Relaxed structures: GdAl

Films of GdAl with (110) faces were cut to different thicknesses. Each has the bulk's composition, and bare surfaces. The in-plane lattice was held at the bulk's, and all atoms relaxed.

GdAl (Pm-3m), spin-polarized, relaxed in PBEsol (VASP):
{"group": "Pm-3m", "cell": {"a": 3.582}, "sites": [["Al", "1b", 0.5, 0.5, 0.5], ["Gd", "1a", 0, 0, 0]]}

GdAl (Pm-3m), spin-polarized, relaxed in r2SCAN (VASP):
{"group": "Pm-3m", "cell": {"a": 3.628}, "sites": [["Al", "1b", 0.5, 0.5, 0.5], ["Gd", "1a", 0, 0, 0]]}

The (110) surface of GdAl (Pm-3m), 5.1 Å film, spin-polarized, relaxed in PBEsol (VASP):
4
Lattice="3.5827 0 0 0 5.0667 0 0 0 15.5335" pbc="T T F"
Gd 0 2.533 6.21
Al 1.791 0 6.809
Al 1.791 2.533 8.725
Gd 0 0 9.324

The (110) surface of GdAl (Pm-3m), 5.1 Å film, spin-polarized, relaxed in r2SCAN (VASP):
4
Lattice="3.6284 0 0 0 5.1314 0 0 0 15.5335" pbc="T T F"
Gd 0 2.566 6.238
Al 1.814 0 6.755
Al 1.814 2.566 8.778
Gd 0 0 9.295

The (110) surface of GdAl (Pm-3m), 7.6 Å film, spin-polarized, relaxed in PBEsol (VASP):
6
Lattice="3.5827 0 0 0 5.0667 0 0 0 18.0671" pbc="T T F"
Gd 0 2.533 6.435
Al 1.791 0 6.508
Gd 0 0 9.034
Al 1.791 2.533 9.034
Al 1.791 0 11.559
Gd 0 2.533 11.632

The (110) surface of GdAl (Pm-3m), 7.6 Å film, spin-polarized, relaxed in r2SCAN (VASP):
6
Lattice="3.6284 0 0 0 5.1314 0 0 0 18.0671" pbc="T T F"
Gd 0 2.566 6.397
Al 1.814 0 6.451
Gd 0 0 9.034
Al 1.814 2.566 9.034
Al 1.814 0 11.616
Gd 0 2.566 11.67
